Relaxed structures: Li2Nb4O11

Hydrostatic pressure was applied to Li2Nb4O11. The atoms and the lattice relaxed at each pressure.

Li2Nb4O11 (C2/m), unstable to distortion according to a learned potential, relaxed in PBE+D3(BJ):
{"group": "C2/m", "cell": {"a": 15.598, "b": 3.742, "c": 9.457, "beta": 124.96}, "sites": [["Li", "4i", 0.0975, 0, 0.7349], ["Nb", "4i", 0.1326, 0.5, 0.4304], ["Nb", "4i", 0.1507, 0, 0.1355], ["O", "2a", 0, 0, 0], ["O", "4i", 0.0043, 0.5, 0.6695], ["O", "4i", 0.1514, 0.5, 0.2125], ["O", "4i", 0.1674, 0, 0.4163], ["O", "4i", 0.1682, 0, 0.9698], ["O", "4i", 0.1874, 0.5, 0.6654]]}

Li2Nb4O11 (C2/m), at 3 GPa, relaxed in PBE+D3(BJ):
{"group": "C2/m", "cell": {"a": 15.194, "b": 3.728, "c": 9.132, "beta": 123.93}, "sites": [["Li", "4i", 0.1012, 0, 0.7193], ["Nb", "4i", 0.1319, 0.5, 0.4287], ["Nb", "4i", 0.1523, 0, 0.1282], ["O", "2a", 0, 0, 0], ["O", "4i", 0.0062, 0.5, 0.6708], ["O", "4i", 0.1536, 0.5, 0.2081], ["O", "4i", 0.1683, 0, 0.4168], ["O", "4i", 0.1691, 0, 0.9556], ["O", "4i", 0.1849, 0.5, 0.6698]]}

Li2Nb4O11 (C2/m), at 6 GPa, relaxed in PBE+D3(BJ):
{"group": "C2/m", "cell": {"a": 14.919, "b": 3.72, "c": 8.918, "beta": 123.5}, "sites": [["Li", "4i", 0.1012, 0, 0.708], ["Nb", "4i", 0.1311, 0.5, 0.4252], ["Nb", "4i", 0.1538, 0, 0.1231], ["O", "2a", 0, 0, 0], ["O", "4i", 0.0086, 0.5, 0.6747], ["O", "4i", 0.1552, 0.5, 0.2042], ["O", "4i", 0.1684, 0, 0.4163], ["O", "4i", 0.1702, 0, 0.9458], ["O", "4i", 0.1832, 0.5, 0.6708]]}

Li2Nb4O11 (C2/m), at 9 GPa, relaxed in PBE+D3(BJ):
{"group": "C2/m", "cell": {"a": 14.695, "b": 3.716, "c": 8.741, "beta": 123.29}, "sites": [["Li", "4i", 0.1006, 0, 0.6981], ["Nb", "4i", 0.1302, 0.5, 0.4209], ["Nb", "4i", 0.1553, 0, 0.1186], ["O", "2a", 0, 0, 0], ["O", "4i", 0.0109, 0.5, 0.6793], ["O", "4i", 0.1565, 0.5, 0.2003], ["O", "4i", 0.1683, 0, 0.4154], ["O", "4i", 0.1715, 0, 0.9375], ["O", "4i", 0.1818, 0.5, 0.6706]]}

Li2Nb4O11 (C2/m), at 12 GPa, relaxed in PBE+D3(BJ):
{"group": "C2/m", "cell": {"a": 14.502, "b": 3.716, "c": 8.587, "beta": 123.26}, "sites": [["Li", "4i", 0.1007, 0, 0.6887], ["Nb", "4i", 0.129, 0.5, 0.4157], ["Nb", "4i", 0.1568, 0, 0.1144], ["O", "2a", 0, 0, 0], ["O", "4i", 0.0135, 0.5, 0.685], ["O", "4i", 0.1574, 0.5, 0.196], ["O", "4i", 0.1681, 0, 0.4146], ["O", "4i", 0.1729, 0, 0.9301], ["O", "4i", 0.1805, 0.5, 0.6695]]}
